Zr3Al2O (P4132)

The starting structure is a calculated one from the Alexandria database (agm005666222).

r2SCAN: meta-GGA DFT (our DFT code), gave the structure
PBEsol: plane-wave DFT (our DFT code), relaxed for itself
SevenNet-0: machine-learned potential, relaxed for itself
optPBE-vdW: plane-wave DFT (VASP), at the r2SCAN geometry

Computing times, on virtual CPUs of a shared AMD EPYC server
Method | k-points | One run
r2SCAN (our DFT code) | 5×5×5 | 2 min on 1 CPU
r2SCAN (VASP) | 5×5×5 | not given
PBEsol (our DFT code) | 5×5×5 | 76 s on 1 CPU
optPBE-vdW (VASP) | 5×5×5 | not given
r2SCAN+rVV10 (our DFT code) | 5×5×5 | 51 s on 4 CPUs
HSE06 (VASP) | 3×3×3 | not given
SevenNet-0 | n/a | under 1 s on 1 CPU
One run is the wall time to compute the 24-atom cell from scratch, at fixed geometry with those k-points, plus any analysis of its bands, orbitals and charges, which differs between methods.

optPBE-vdW is a nonlocal van der Waals functional whose exchange was fitted to molecular dimers. The density of states is a broadened average over interpolated bands, and can be 20% or more from the value at the Fermi level itself.

Formation energy (eV/atom): r2SCAN gives −1.335, PBEsol gives −1.284, SevenNet-0 gives −1.170
Volume per atom (Å³): r2SCAN gives 16.67, PBEsol gives 16.27, SevenNet-0 gives 16.80
Bulk modulus (GPa): PBEsol gives 145, SevenNet-0 gives 155
Density of states within 0.4 eV of E_F (states/eV per atom): r2SCAN gives 0.47, PBEsol gives 0.51, optPBE-vdW gives 0.52
Shear modulus (GPa): PBEsol gives 90, SevenNet-0 gives 53
Debye temperature from elasticity (K): PBEsol gives 512, SevenNet-0 gives 400
Highest phonon at Γ (cm⁻¹): PBEsol gives 461, SevenNet-0 gives 331

It has no band gap in r2SCAN, and the states at the Fermi level are mainly Zr d.

At 0 K, PBEsol finds no imaginary vibration at the zone centre.

The crystal is cubic, P4132 (No. 213), with a = 7.368 Å. Its sites are O 4a (0.375, 0.375, 0.375); Al 8c (0.072, 0.072, 0.072); Zr 12d (0.125, 0.205, 0.455).